Crystal record: BaAl2Se2Te2 (Cccm)

The starting structure is a calculated one, made by putting other elements into a structure from the Materials Project or the Crystallography Open Database and relaxing it with the learned potential PET-OMat.

Method
Structure relaxed by HSE06 in the program VASP. Relaxed separately: r2SCAN (VASP) and the machine-learned potential MACE-MPA-0.

Computing times, on virtual CPUs of a shared Intel Xeon server
Method | k-points | One run
HSE06 (VASP) | 4×4×2 | 53 min on 16 CPUs
r2SCAN (VASP) | 5×5×2 | 4.3 min on 6 CPUs
r2SCAN+D3(BJ) (VASP) | 5×5×2 | 9.4 min on 2 CPUs
mBEEF (VASP) | 5×5×2 | 3.1 min on 8 CPUs
B1WC (VASP) | 3×3×1 | 2.8 min on 6 CPUs
HSE06+BSE (VASP) | 5×5×2 | 75 min on 16 CPUs
MACE-MPA-0 | n/a | under 1 s on 1 CPU
One run is the wall time to compute the 14-atom cell from scratch, at fixed geometry with those k-points, plus any analysis of its bands, orbitals and charges, which differs between methods. Semilocal runs correct the energies, forces and stresses of HSE06 (VASP) for a coarse k-mesh, and a single run's time leaves them out. The time of a method with +BSE in its name includes its semilocal bands and screening, but not the run whose gap it borrows.

Spin-orbit coupling is left out of the properties listed below, though the crystal holds Te. The HSE06 k-mesh is coarse, which can put its gap about 0.1 eV off.

Structure
The crystal is orthorhombic (Cccm). Its primitive cell in extended XYZ format, in Å:
14
Lattice="3.2543 -5.9099 0 3.2543 5.9099 0 0 0 11.9666" pbc="T T T"
Al 3.359 -2.899 0
Al 3.15 2.899 0
Al 3.359 2.899 5.983
Al 3.15 -2.899 5.983
Se 1.627 2.955 1.855
Se 1.627 2.955 10.112
Se 1.627 -2.955 4.128
Se 1.627 -2.955 7.838
Te 1.592 -0.98 0
Te 4.916 0.98 0
Te 1.592 0.98 5.983
Te 4.916 -0.98 5.983
Ba 0 0 2.992
Ba 0 0 8.975

Stability
At 0 K, PBEsol in the program VASP finds no imaginary vibration at the zone centre.

Properties
Property | Method and value
Band gap (eV) | HSE06 gives 2.90, r2SCAN gives 2.52
Formation energy (eV/atom) | HSE06 gives −1.268, r2SCAN gives −1.285, MACE-MPA-0 gives −1.103
Volume per atom (Å³) | HSE06 gives 32.88, r2SCAN gives 33.01, MACE-MPA-0 gives 33.99
Bulk modulus (GPa) | MACE-MPA-0 gives 23
Harmonic-mean electron mass (m_e) | r2SCAN gives 0.443
Harmonic-mean hole mass (m_e) | r2SCAN gives 0.69

In HSE06 the gap is indirect. Local-orbital LDA in the program SIESTA disagrees on the volume per atom, giving 30.23 Å³. Excitons were added by the Bethe-Salpeter equation (HSE06+BSE, in VASP), on r2SCAN bands moved rigidly to the gap of HSE06. The equation's k-mesh and limited bands can put its refractive index 5% off, or 10% near the absorption edge. HSE06's gap is often 1 to 3 eV too narrow in a wide-gap crystal, and about 1 eV in a thin film, which puts the excitons too low by as much, and an index up to 15% too high. In HSE06+BSE, the mean refractive index at 589 nm is 2.67.